Relaxed structures: FeNi4

Films of FeNi4 with (001) faces were cut to different thicknesses. Each has the bulk's composition, and bare surfaces. Indices refer to the conventional cell of the ordered crystal (Immm). On the cubic axes of the simpler crystal in which Fe and Ni aren't told apart, (001) is of the type {110}. The in-plane lattice was held at the bulk's, and all atoms relaxed.

The (001) surface of FeNi4 (Immm), 6.1 Å film, spin-polarized, relaxed in LDA (GPAW):
5
Lattice="3.4488 0 0 0 2.4273 0 0 0 17.8792" pbc="T T F"
Ni 0 0 6.601
Ni 1.724 1.214 7.679
Fe 0 0 8.94
Ni 1.724 1.214 10.2
Ni 0 0 11.278
